Relaxed structures: SrRu2GeAs

In SrRu2GeAs, one Ru atom in 10 was replaced by Fe, Cu or Au. All runs used one cell of 25 atoms, in which the atoms and the lattice relaxed.

SrRu2GeAs (I4mm), relaxed in HISS:
{"group": "I4mm", "cell": {"a": 4.257, "c": 10.376}, "sites": [["As", "2a", 0, 0, 0.6438], ["Ge", "2a", 0, 0, 0.3557], ["Ru", "4b", 0, 0.5, 0.248], ["Sr", "2a", 0, 0, 0.9997]]}

SrRu2GeAs (I4mm), relaxed in HSE06:
{"group": "I4mm", "cell": {"a": 4.259, "c": 10.457}, "sites": [["As", "2a", 0, 0, 0.6419], ["Ge", "2a", 0, 0, 0.3574], ["Ru", "4b", 0, 0.5, 0.248], ["Sr", "2a", 0, 0, 0.9999]]}

Fe substituting for Ru in SrRu2GeAs (I4mm), 1 in 10, relaxed in r2SCAN:
25
Lattice="2.1144 -6.3538 -5.3229 2.1144 -6.3538 5.3229 -6.3434 -2.118 5.3229" pbc="T T T"
Sr 2.114 -6.354 -5.321
Ru 2.135 -8.474 -2.694
Ru -0.008 -6.347 -2.684
Ge 2.114 -6.354 -1.514
Sr -0.002 -8.466 -0.003
Sr 0.005 -4.235 0.006
As -2.04 -10.592 1.504
As 2.04 -10.587 1.504
As -2.118 -6.354 1.484
As 2.114 -6.354 1.496
As -2.111 -2.118 1.484
Fe 0 -10.59 2.639
Ru -2.106 -8.478 2.639
Ru 2.107 -8.478 2.647
Ru -4.25 -6.352 2.628
Ru -2.115 -4.236 2.642
Ru -0.002 -6.368 2.659
Ge 0.002 -12.644 3.801
Ge -0.002 -8.535 3.801
Ge -4.228 -4.236 3.826
Ge -0.001 -4.236 3.826
Sr -2.119 -10.591 5.329
Sr -2.113 -6.36 5.32
Ru -2.113 -8.458 7.982
Ru -4.222 -6.347 7.97

Fe substituting for Ru in SrRu2GeAs (I4mm), 1 in 10, relaxed in PBEsol:
25
Lattice="2.102 -6.3164 -5.2228 2.102 -6.3164 5.2228 -6.3058 -2.1054 5.2228" pbc="T T T"
Ru 2.122 -8.423 -2.645
Ru -0.007 -6.311 -2.636
Ge 2.102 -6.316 -1.444
Sr -0.002 -8.416 -0.005
Sr 0.005 -4.209 0.004
Sr 0 0 0
As -2.03 -10.529 1.446
As 2.03 -10.525 1.446
As -2.105 -6.315 1.423
As 2.102 -6.316 1.434
As -2.099 -2.106 1.423
Fe 0 -10.527 2.586
Ru -2.095 -8.427 2.587
Ru 2.096 -8.427 2.595
Ru -4.224 -6.315 2.578
Ru -0.002 -6.33 2.605
Ru -2.102 -4.211 2.589
Ge 0.002 -12.57 3.768
Ge -0.002 -8.485 3.768
Ge -4.202 -4.211 3.793
Ge -0.002 -4.211 3.793
Sr -2.107 -10.529 5.227
Sr -2.1 -6.322 5.218
Ru -2.1 -8.409 7.828
Ru -4.198 -6.311 7.818

Fe substituting for Ru in SrRu2GeAs (I4mm), 1 in 10, relaxed in r2SCAN+rVV10:
25
Lattice="2.1083 -6.3353 -5.269 2.1083 -6.3353 5.269 -6.325 -2.1118 5.269" pbc="T T T"
Sr 2.108 -6.335 -5.268
Ru 2.129 -8.449 -2.667
Ru -0.008 -6.329 -2.657
Ge 2.108 -6.335 -1.481
Sr -0.002 -8.441 -0.004
Sr 0.005 -4.222 0.006
As -2.034 -10.561 1.474
As 2.034 -10.557 1.474
As -2.112 -6.335 1.454
As 2.108 -6.335 1.465
As -2.105 -2.112 1.454
Fe 0 -10.559 2.612
Ru -2.1 -8.454 2.612
Ru 2.101 -8.454 2.62
Ru -4.237 -6.333 2.602
Ru -0.002 -6.349 2.632
Ru -2.108 -4.224 2.614
Ge 0.002 -12.607 3.779
Ge -0.002 -8.511 3.779
Ge -4.216 -4.224 3.804
Ge -0.001 -4.224 3.804
Sr -2.113 -10.56 5.275
Sr -2.107 -6.341 5.265
Ru -2.106 -8.433 7.901
Ru -4.21 -6.329 7.889

Fe substituting for Ru in SrRu2GeAs (I4mm), 1 in 10, relaxed in HISS:
25
Lattice="2.1217 -6.3703 -5.1808 2.1217 -6.3703 5.1808 -6.3651 -2.1235 5.1808" pbc="T T T"
Ru 2.142 -8.495 -2.623
Ru 0.002 -6.37 -2.611
Ge 2.122 -6.37 -1.493
Sr -0.002 -8.501 0.005
Sr -0.01 -4.246 -0.011
As -2.049 -10.619 1.519
As 2.049 -10.616 1.519
As -2.128 -6.37 1.49
As 2.122 -6.37 1.491
As -2.115 -2.124 1.49
Fe 0 -10.617 2.563
Ru -2.124 -8.494 2.57
Ru 2.122 -8.493 2.571
Ru -4.264 -6.369 2.558
Ru -0.003 -6.383 2.581
Ru -2.122 -4.247 2.571
Ge 0.002 -12.675 3.652
Ge -0.002 -8.559 3.652
Ge -4.243 -4.245 3.692
Ge 0 -4.248 3.692
Sr -2.112 -10.618 5.17
Sr -2.119 -6.363 5.185
Sr 2.122 -6.37 5.173
Ru -2.119 -8.481 7.761
Ru -4.244 -6.371 7.752

Fe substituting for Ru in SrRu2GeAs (I4mm), 1 in 10, relaxed in HSE06:
25
Lattice="2.121 -6.3689 -5.2248 2.121 -6.3689 5.2248 -6.363 -2.123 5.2248" pbc="T T T"
Ru 2.141 -8.494 -2.647
Ru -0.002 -6.366 -2.634
Ge 2.121 -6.369 -1.492
Sr -0.002 -8.495 0.003
Sr -0.004 -4.245 -0.005
As -2.047 -10.617 1.508
As 2.047 -10.613 1.508
As -2.126 -6.369 1.481
As 2.121 -6.369 1.486
As -2.116 -2.123 1.481
Fe 0 -10.615 2.585
Ru -2.119 -8.495 2.591
Ru 2.119 -8.494 2.594
Ru -4.262 -6.367 2.578
Ru -0.002 -6.382 2.605
Ru -2.121 -4.246 2.592
Ge 0.002 -12.671 3.706
Ge -0.002 -8.559 3.706
Ge -4.242 -4.245 3.742
Ge 0 -4.247 3.742
Sr -2.117 -10.616 5.22
Sr -2.119 -6.366 5.228
Sr 2.121 -6.369 5.221
Ru -2.119 -8.479 7.83
Ru -4.24 -6.367 7.819

Cu substituting for Ru in SrRu2GeAs (I4mm), 1 in 10, relaxed in r2SCAN:
25
Lattice="2.1019 -6.3134 -5.436 2.1019 -6.3134 5.436 -6.3066 -2.1047 5.436" pbc="T T T"
Sr 2.102 -6.313 -5.426
Ru 2.104 -8.402 -2.76
Ru -0.041 -6.28 -2.74
Ge 2.102 -6.313 -1.542
Sr 0.004 -8.413 0.001
Sr -0.001 -4.217 0.018
As -2.138 -10.516 1.444
As 2.138 -10.529 1.444
As -2.084 -6.317 1.524
As 2.102 -6.313 1.517
As -2.12 -2.101 1.524
Cu 0 -10.522 2.744
Ru -2.062 -8.451 2.696
Ru 2.073 -8.46 2.695
Ru -4.207 -6.33 2.676
Ru 0.017 -6.306 2.716
Ru -2.102 -4.209 2.7
Ge -4.212 -4.232 3.895
Ge 0.007 -4.187 3.895
Ge -0.008 -12.67 3.953
Ge 0.007 -8.375 3.953
Sr -2.106 -6.318 5.437
Sr -2.102 -10.514 5.454
Ru -4.175 -6.271 8.131
Ru -2.119 -8.425 8.152

Cu substituting for Ru in SrRu2GeAs (I4mm), 1 in 10, relaxed in PBEsol:
25
Lattice="2.0907 -6.2784 -5.3244 2.0907 -6.2784 5.3244 -6.2727 -2.093 5.3244" pbc="T T T"
Sr 2.091 -6.278 -5.318
Ru 2.093 -8.356 -2.705
Ru -0.038 -6.247 -2.684
Ge 2.091 -6.278 -1.468
Sr 0.003 -8.368 -0.001
Sr 0 -4.193 0.015
As -2.122 -10.458 1.387
As 2.122 -10.47 1.387
As -2.075 -6.283 1.458
As 2.091 -6.278 1.45
As -2.107 -2.088 1.458
Ru -2.053 -8.403 2.64
Ru 2.062 -8.411 2.637
Ru -4.184 -6.294 2.62
Ru -2.091 -4.186 2.64
Cu 0 -10.464 2.683
Ru 0.015 -6.273 2.656
Ge -0.007 -12.596 3.909
Ge 0.006 -8.333 3.909
Ge -4.19 -4.206 3.854
Ge 0.008 -4.166 3.854
Sr -2.091 -10.457 5.34
Sr -2.094 -6.282 5.323
Ru -2.107 -8.377 7.98
Ru -4.154 -6.239 7.961

Cu substituting for Ru in SrRu2GeAs (I4mm), 1 in 10, relaxed in r2SCAN+rVV10:
25
Lattice="2.0961 -6.2965 -5.3775 2.0961 -6.2965 5.3775 -6.2892 -2.0991 5.3775" pbc="T T T"
Sr 2.096 -6.297 -5.369
Ru 2.098 -8.379 -2.73
Ru -0.04 -6.264 -2.71
Ge 2.096 -6.297 -1.507
Sr 0.003 -8.393 0.001
Sr -0.002 -4.205 0.016
As -2.13 -10.488 1.415
As 2.13 -10.5 1.415
As -2.08 -6.3 1.49
As 2.096 -6.297 1.483
As -2.113 -2.095 1.49
Ru -4.195 -6.313 2.648
Cu 0 -10.494 2.715
Ru -2.057 -8.428 2.668
Ru 2.067 -8.437 2.666
Ru 0.017 -6.289 2.685
Ru -2.097 -4.198 2.67
Ge -0.008 -12.635 3.926
Ge 0.007 -8.354 3.926
Ge -4.2 -4.22 3.87
Ge 0.007 -4.176 3.87
Sr -2.095 -10.487 5.394
Sr -2.1 -6.3 5.378
Ru -4.164 -6.255 8.043
Ru -2.113 -8.403 8.063

Cu substituting for Ru in SrRu2GeAs (I4mm), 1 in 10, relaxed in HISS:
25
Lattice="2.0978 -6.3089 -5.3262 2.0978 -6.3089 5.3262 -6.2955 -2.1037 5.3262" pbc="T T T"
Sr 2.098 -6.309 -5.315
Ru 2.093 -8.392 -2.696
Ru -0.047 -6.271 -2.687
Ge 2.098 -6.309 -1.527
Sr 0.004 -8.41 -0.005
Sr -0.004 -4.216 0.023
As -2.166 -10.51 1.417
As 2.164 -10.52 1.417
As -2.079 -6.314 1.525
As 2.098 -6.309 1.508
As -2.119 -2.099 1.525
Ru -2.053 -8.45 2.639
Ru 2.065 -8.456 2.636
Ru -4.193 -6.329 2.63
Ru -2.099 -4.206 2.645
Cu -0.001 -10.515 2.675
Ru 0.021 -6.295 2.655
Ge -4.206 -4.231 3.798
Ge 0.009 -4.182 3.798
Ge -0.011 -12.687 3.866
Ge 0.009 -8.343 3.866
Sr -2.096 -10.506 5.349
Sr -2.104 -6.312 5.321
Ru -2.121 -8.427 7.981
Ru -4.165 -6.265 7.962

Cu substituting for Ru in SrRu2GeAs (I4mm), 1 in 10, relaxed in HSE06:
25
Lattice="2.1011 -6.3161 -5.3637 2.1011 -6.3161 5.3637 -6.305 -2.1059 5.3637" pbc="T T T"
Sr 2.101 -6.316 -5.352
Ru 2.096 -8.402 -2.718
Ru -0.044 -6.28 -2.706
Ge 2.101 -6.316 -1.522
Sr 0.004 -8.418 -0.001
Sr -0.004 -4.219 0.021
As -2.165 -10.521 1.422
As 2.163 -10.533 1.422
As -2.082 -6.321 1.519
As 2.101 -6.316 1.503
As -2.122 -2.101 1.519
Ru -4.199 -6.336 2.646
Cu -0.001 -10.527 2.696
Ru -2.058 -8.458 2.658
Ru 2.07 -8.465 2.654
Ru 0.02 -6.302 2.673
Ru -2.102 -4.211 2.663
Ge -4.212 -4.236 3.838
Ge 0.009 -4.186 3.838
Ge -0.01 -12.697 3.902
Ge 0.009 -8.357 3.902
Sr -2.099 -10.519 5.385
Sr -2.106 -6.32 5.362
Ru -2.123 -8.436 8.037
Ru -4.173 -6.273 8.018

Au substituting for Ru in SrRu2GeAs (I4mm), 1 in 10, relaxed in r2SCAN:
25
Lattice="2.1174 -6.3484 -5.4207 2.1174 -6.3484 5.4207 -6.3518 -2.116 5.4207" pbc="T T T"
Sr 2.117 -6.348 -5.411
Ru 2.09 -8.443 -2.741
Ru -0.035 -6.321 -2.731
Ge 2.117 -6.348 -1.533
Sr 0.012 -8.477 0.014
Sr -0.002 -4.246 0.009
As -2.243 -10.573 1.417
As 2.243 -10.588 1.417
As -2.093 -6.355 1.519
As 2.117 -6.348 1.499
As -2.141 -2.11 1.519
Ru -2.082 -8.492 2.689
Ru 2.092 -8.502 2.68
Ru -4.207 -6.37 2.679
Ru 0.023 -6.316 2.682
Ru -2.117 -4.232 2.686
Au 0 -10.581 2.802
Ge -4.245 -4.258 3.868
Ge 0.01 -4.206 3.868
Ge -0.006 -12.838 3.972
Ge 0.006 -8.323 3.972
Sr -2.115 -10.567 5.43
Sr -2.129 -6.336 5.435
Ru -2.14 -8.497 8.103
Ru -4.209 -6.311 8.101

Au substituting for Ru in SrRu2GeAs (I4mm), 1 in 10, relaxed in PBEsol:
25
Lattice="2.1055 -6.3108 -5.3147 2.1055 -6.3108 5.3147 -6.3164 -2.1035 5.3147" pbc="T T T"
Sr 2.106 -6.311 -5.308
Ru 2.078 -8.394 -2.688
Ru -0.034 -6.282 -2.679
Ge 2.106 -6.311 -1.463
Sr 0.012 -8.425 0.008
Sr -0.002 -4.22 0.009
As -2.226 -10.511 1.359
As 2.227 -10.525 1.359
As 2.106 -6.311 1.439
As -2.083 -6.319 1.46
As -2.128 -2.095 1.46
Ru 2.079 -8.451 2.625
Ru -2.071 -8.443 2.636
Ru -4.184 -6.331 2.626
Ru 0.022 -6.281 2.628
Ru -2.105 -4.207 2.632
Au 0 -10.518 2.73
Ge -4.223 -4.23 3.831
Ge 0.012 -4.184 3.831
Ge -0.005 -12.754 3.933
Ge 0.006 -8.281 3.933
Sr -2.104 -10.505 5.324
Sr -2.117 -6.3 5.323
Ru -2.127 -8.444 7.943
Ru -4.184 -6.274 7.94

Au substituting for Ru in SrRu2GeAs (I4mm), 1 in 10, relaxed in r2SCAN+rVV10:
25
Lattice="2.1112 -6.3302 -5.3631 2.1112 -6.3302 5.3631 -6.3332 -2.11 5.3631" pbc="T T T"
Sr 2.111 -6.33 -5.355
Ru 2.084 -8.419 -2.712
Ru -0.035 -6.303 -2.702
Ge 2.111 -6.33 -1.499
Sr 0.012 -8.454 0.013
Sr -0.003 -4.234 0.008
As 2.234 -10.558 1.386
As -2.234 -10.543 1.386
As -2.088 -6.337 1.487
As 2.111 -6.33 1.468
As -2.134 -2.103 1.487
Ru -2.076 -8.467 2.661
Ru 2.085 -8.477 2.652
Ru -4.195 -6.352 2.651
Ru 0.022 -6.298 2.653
Ru -2.111 -4.22 2.657
Au 0 -10.55 2.771
Ge -4.233 -4.245 3.844
Ge 0.011 -4.195 3.844
Ge -0.005 -12.799 3.947
Ge 0.006 -8.301 3.947
Sr -2.108 -10.537 5.371
Sr -2.123 -6.316 5.376
Ru -2.133 -8.472 8.016
Ru -4.196 -6.293 8.015

Au substituting for Ru in SrRu2GeAs (I4mm), 1 in 10, relaxed in HISS:
25
Lattice="2.1128 -6.34 -5.3118 2.1128 -6.34 5.3118 -6.3383 -2.1133 5.3118" pbc="T T T"
Sr 2.113 -6.34 -5.301
Ru 2.085 -8.431 -2.683
Ru -0.038 -6.309 -2.68
Ge 2.113 -6.34 -1.524
Sr 0.012 -8.462 0.003
Sr 0.002 -4.242 0.016
As -2.248 -10.56 1.4
As 2.248 -10.573 1.4
As -2.088 -6.347 1.517
As 2.113 -6.34 1.503
As -2.137 -2.107 1.517
Ru -2.074 -8.484 2.632
Ru 2.083 -8.492 2.627
Ru -4.198 -6.362 2.629
Ru 0.022 -6.31 2.629
Ru -2.113 -4.227 2.628
Au 0 -10.567 2.714
Ge -4.234 -4.251 3.771
Ge 0.009 -4.202 3.771
Ge -0.006 -12.821 3.885
Ge 0.006 -8.312 3.885
Sr -2.115 -10.552 5.328
Sr -2.125 -6.332 5.315
Ru -2.135 -8.483 7.941
Ru -4.196 -6.301 7.939

Au substituting for Ru in SrRu2GeAs (I4mm), 1 in 10, relaxed in HSE06:
25
Lattice="2.1157 -6.3467 -5.3506 2.1157 -6.3467 5.3506 -6.3472 -2.1156 5.3506" pbc="T T T"
Sr 2.116 -6.347 -5.339
Ru 2.087 -8.44 -2.704
Ru -0.037 -6.317 -2.699
Ge 2.116 -6.347 -1.519
Sr 0.012 -8.471 0.007
Sr 0 -4.245 0.015
As -2.25 -10.571 1.402
As 2.25 -10.585 1.402
As -2.091 -6.353 1.514
As 2.116 -6.347 1.496
As -2.14 -2.109 1.514
Ru 2.088 -8.501 2.645
Ru -4.202 -6.369 2.647
Ru 0.023 -6.315 2.646
Ru -2.116 -4.231 2.649
Au 0 -10.578 2.738
Ru -2.079 -8.492 2.651
Ge -4.241 -4.256 3.813
Ge 0.009 -4.206 3.813
Ge -0.006 -12.836 3.921
Ge 0.006 -8.32 3.921
Sr -2.115 -10.564 5.365
Sr -2.128 -6.338 5.358
Ru -2.138 -8.494 7.997
Ru -4.204 -6.308 7.996
